Relaxed structures: SrAsH

In SrAsH, a fraction x of the As atoms was replaced by Sb. Every composition used one cell of 12 atoms with 4 of these sites, and the atoms and the lattice relaxed.

SrAsH (P21/m), relaxed in GAM (VASP):
{"group": "P2_1/m", "cell": {"a": 4.48, "b": 4.864, "c": 6.595, "beta": 97.3}, "sites": [["As", "2e", 0.27, 0.25, 0.7631], ["H", "2e", 0.0276, 0.75, 0.3846], ["Sr", "2e", 0.241, 0.25, 0.2554]]}

SrAsH (P21/m), relaxed in r2SCAN+D3(BJ)-ATM+SOC (our DFT code):
{"group": "P2_1/m", "cell": {"a": 4.352, "b": 4.752, "c": 6.435, "beta": 97.41}, "sites": [["As", "2e", 0.2667, 0.25, 0.7605], ["H", "2e", 0.0395, 0.75, 0.3893], ["Sr", "2e", 0.241, 0.25, 0.2535]]}

SrAsH (P21/m), relaxed in rev-vdW-DF2 (CP2K):
{"group": "P2_1/m", "cell": {"a": 4.357, "b": 4.797, "c": 6.469, "beta": 98.45}, "sites": [["As", "2e", 0.2706, 0.25, 0.7634], ["H", "2e", 0.0447, 0.75, 0.3923], ["Sr", "2e", 0.2375, 0.25, 0.2553]]}

Sr4SbAs3H4 (Cm), relaxed in PBEsol (our DFT code):
{"group": "Cm", "cell": {"a": 8.726, "b": 9.601, "c": 7.261, "beta": 118.29}, "sites": [["As", "2a", 0.1222, 0.5, 0.7629], ["As", "4b", 0.1288, 0.2485, 0.2368], ["H", "2a", 0.201, 0, 0.5916], ["H", "2a", 0.2091, 0.5, 0.6173], ["H", "4b", 0.0487, 0.249, 0.3901], ["Sb", "2a", 0.1161, 0, 0.7702], ["Sr", "2a", 0.3795, 0.5, 0.2439], ["Sr", "2a", 0.394, 0, 0.2745], ["Sr", "4b", 0.3616, 0.245, 0.743]]}

Sr4SbAs3H4 (Cm), relaxed in HSE06 (our DFT code):
{"group": "Cm", "cell": {"a": 8.899, "b": 9.726, "c": 7.413, "beta": 118.72}, "sites": [["As", "2a", 0.1222, 0.5, 0.7618], ["As", "4b", 0.1284, 0.2485, 0.2381], ["H", "2a", 0.1975, 0, 0.5949], ["H", "2a", 0.2045, 0.5, 0.6197], ["H", "4b", 0.052, 0.2497, 0.3868], ["Sb", "2a", 0.1176, 0, 0.7686], ["Sr", "2a", 0.3767, 0.5, 0.2419], ["Sr", "2a", 0.3917, 0, 0.2734], ["Sr", "4b", 0.3644, 0.2453, 0.745]]}

Sr2SbAsH2 (Pm), relaxed in r2SCAN (our DFT code):
{"group": "Pm", "cell": {"a": 4.531, "b": 4.913, "c": 6.672, "beta": 97.88}, "sites": [["As", "1b", 0.7302, 0.5, 0.2373], ["H", "1a", 0.9523, 0, 0.6017], ["H", "1b", 0.0243, 0.5, 0.3857], ["Sb", "1a", 0.2826, 0, 0.7701], ["Sr", "1a", 0.2357, 0, 0.2619], ["Sr", "1b", 0.7749, 0.5, 0.7434]]}

Sr2SbAsH2 (Pm), relaxed in PBEsol (our DFT code):
{"group": "Pm", "cell": {"a": 4.439, "b": 4.847, "c": 6.563, "beta": 98.92}, "sites": [["As", "1b", 0.7266, 0.5, 0.2346], ["H", "1a", 0.9415, 0, 0.5984], ["H", "1b", 0.0343, 0.5, 0.39], ["Sb", "1a", 0.2882, 0, 0.7734], ["Sr", "1a", 0.2301, 0, 0.2641], ["Sr", "1b", 0.7794, 0.5, 0.7396]]}

Sr2SbAsH2 (Pm), relaxed in GAM (VASP):
{"group": "Pm", "cell": {"a": 4.628, "b": 5.004, "c": 6.798, "beta": 98.01}, "sites": [["As", "1b", 0.7258, 0.5, 0.2359], ["H", "1a", 0.9652, 0, 0.6028], ["H", "1b", 0.0147, 0.5, 0.3833], ["Sb", "1a", 0.286, 0, 0.7732], ["Sr", "1a", 0.2334, 0, 0.2641], ["Sr", "1b", 0.7749, 0.5, 0.7407]]}

Sr2SbAsH2 (Pm), relaxed in r2SCAN+D3(BJ)-ATM+SOC (our DFT code):
{"group": "Pm", "cell": {"a": 4.502, "b": 4.883, "c": 6.631, "beta": 98.02}, "sites": [["As", "1b", 0.73, 0.5, 0.2369], ["H", "1a", 0.9496, 0, 0.601], ["H", "1b", 0.0265, 0.5, 0.3864], ["Sb", "1a", 0.283, 0, 0.7706], ["Sr", "1a", 0.2354, 0, 0.2624], ["Sr", "1b", 0.7754, 0.5, 0.7428]]}

Sr2SbAsH2 (Pm), relaxed in HSE06 (our DFT code):
{"group": "Pm", "cell": {"a": 4.524, "b": 4.918, "c": 6.67, "beta": 98.27}, "sites": [["As", "1b", 0.7294, 0.5, 0.2369], ["H", "1a", 0.9516, 0, 0.6008], ["H", "1b", 0.0258, 0.5, 0.3867], ["Sb", "1a", 0.2831, 0, 0.7705], ["Sr", "1a", 0.2352, 0, 0.262], ["Sr", "1b", 0.775, 0.5, 0.7431]]}

Sr2SbAsH2 (Pm), relaxed in rev-vdW-DF2 (CP2K):
{"group": "Pm", "cell": {"a": 4.509, "b": 4.918, "c": 6.663, "beta": 99.15}, "sites": [["As", "1b", 0.725, 0.5, 0.233], ["H", "1a", 0.947, 0, 0.5977], ["H", "1b", 0.0304, 0.5, 0.3893], ["Sb", "1a", 0.289, 0, 0.7758], ["Sr", "1a", 0.2298, 0, 0.2649], ["Sr", "1b", 0.7788, 0.5, 0.7393]]}

Sr4Sb3AsH4 (Cm), relaxed in PBEsol (our DFT code):
{"group": "Cm", "cell": {"a": 9.018, "b": 9.789, "c": 7.393, "beta": 117.74}, "sites": [["As", "2a", 0.378, 0.5, 0.2329], ["H", "2a", 0.298, 0.5, 0.3818], ["H", "2a", 0.309, 0, 0.4065], ["H", "4b", 0.4486, 0.2509, 0.599], ["Sb", "2a", 0.3845, 0, 0.2223], ["Sb", "4b", 0.3676, 0.2474, 0.7769], ["Sr", "2a", 0.0927, 0, 0.7183], ["Sr", "2a", 0.1105, 0.5, 0.7531], ["Sr", "4b", 0.1473, 0.2445, 0.2667]]}

Sr4Sb3AsH4 (Cm), relaxed in HSE06 (our DFT code):
{"group": "Cm", "cell": {"a": 9.182, "b": 9.959, "c": 7.583, "beta": 118.39}, "sites": [["As", "2a", 0.3787, 0.5, 0.2366], ["H", "2a", 0.3007, 0.5, 0.3785], ["H", "2a", 0.3111, 0, 0.4033], ["H", "4b", 0.4455, 0.2525, 0.6015], ["Sb", "2a", 0.3832, 0, 0.2266], ["Sb", "4b", 0.3685, 0.2476, 0.7725], ["Sr", "2a", 0.0968, 0, 0.7209], ["Sr", "2a", 0.116, 0.5, 0.7588], ["Sr", "4b", 0.1428, 0.2447, 0.2637]]}

SrSbH (P21/m), relaxed in r2SCAN (our DFT code):
{"group": "P2_1/m", "cell": {"a": 4.668, "b": 5.022, "c": 6.842, "beta": 98.33}, "sites": [["H", "2e", 0.0325, 0.75, 0.3966], ["Sb", "2e", 0.2868, 0.25, 0.7732], ["Sr", "2e", 0.2201, 0.25, 0.2648]]}

SrSbH (P21/m), relaxed in PBEsol (our DFT code):
{"group": "P2_1/m", "cell": {"a": 4.579, "b": 4.926, "c": 6.715, "beta": 99.9}, "sites": [["H", "2e", 0.04, 0.75, 0.4004], ["Sb", "2e", 0.2947, 0.25, 0.78], ["Sr", "2e", 0.2135, 0.25, 0.2695]]}

SrSbH (P21/m), relaxed in r2SCAN+D3(BJ)-ATM+SOC (our DFT code):
{"group": "P2_1/m", "cell": {"a": 4.639, "b": 4.987, "c": 6.796, "beta": 98.5}, "sites": [["H", "2e", 0.0348, 0.75, 0.3973], ["Sb", "2e", 0.2874, 0.25, 0.7741], ["Sr", "2e", 0.2196, 0.25, 0.2657]]}

SrSbH (P21/m), relaxed in HSE06 (our DFT code):
{"group": "P2_1/m", "cell": {"a": 4.658, "b": 5.022, "c": 6.834, "beta": 98.84}, "sites": [["H", "2e", 0.0323, 0.75, 0.3979], ["Sb", "2e", 0.2882, 0.25, 0.7742], ["Sr", "2e", 0.2194, 0.25, 0.2651]]}
